Relaxed structures: Y3Rh2ZnIn3

In Y3Rh2ZnIn3, every Zn atom was replaced by Ni or Pt. Each began in the structure of Y3Rh2ZnIn3, and the atoms and the lattice relaxed within its symmetry.

Y3Rh2NiIn3 (P-62m), relaxed in PBEsol (VASP):
{"group": "P-62m", "cell": {"a": 7.421, "c": 3.784}, "sites": [["In", "3g", 0, 0.751, 0.5], ["Ni", "1a", 0, 0, 0], ["Rh", "2d", "1/3", "2/3", 0.5], ["Y", "3f", 0, 0.4103, 0]]}

Y3Rh2PtIn3 (P-62m), relaxed in PBEsol (VASP):
{"group": "P-62m", "cell": {"a": 7.463, "c": 3.878}, "sites": [["In", "3g", 0, 0.7385, 0.5], ["Pt", "1a", 0, 0, 0], ["Rh", "2d", "1/3", "2/3", 0.5], ["Y", "3f", 0, 0.4061, 0]]}
